Relaxed structures: La4AgPdSn8

In La4AgPdSn8, every Ag atom was replaced by Co or Ir. Each began in the structure of La4AgPdSn8, and the atoms and the lattice relaxed within its symmetry.

La4CoPdSn8 (Cm), relaxed in PBEsol (VASP):
{"group": "Cm", "cell": {"a": 9.088, "b": 9.053, "c": 9.047, "beta": 104.55}, "sites": [["Co", "2a", 0.1038, 0.5, 0.4156], ["La", "2a", 0.0001, 0.5, 0.002], ["La", "2a", 0.0032, 0, 0.0107], ["La", "4b", 0.3962, 0.2486, 0.5852], ["Pd", "2a", 0.1063, 0, 0.4213], ["Sn", "2a", 0.1762, 0.5, 0.6977], ["Sn", "2a", 0.1764, 0, 0.7158], ["Sn", "2a", 0.3138, 0.5, 0.2788], ["Sn", "2a", 0.3254, 0, 0.2763], ["Sn", "4b", 0.0692, 0.2564, 0.2776], ["Sn", "4b", 0.2303, 0.2531, 0.9211]]}

La4PdIrSn8 (Cm), relaxed in PBEsol (VASP):
{"group": "Cm", "cell": {"a": 9.101, "b": 9.084, "c": 9.164, "beta": 104.4}, "sites": [["Ir", "2a", 0.1052, 0.5, 0.4208], ["La", "2a", 0.0009, 0.5, 0.0066], ["La", "2a", 0.0027, 0, 0.0078], ["La", "4b", 0.3951, 0.249, 0.5812], ["Pd", "2a", 0.1077, 0, 0.4271], ["Sn", "2a", 0.1778, 0, 0.7169], ["Sn", "2a", 0.1791, 0.5, 0.7107], ["Sn", "2a", 0.317, 0, 0.2715], ["Sn", "2a", 0.3197, 0.5, 0.2734], ["Sn", "4b", 0.0676, 0.2491, 0.272], ["Sn", "4b", 0.2305, 0.2508, 0.9223]]}
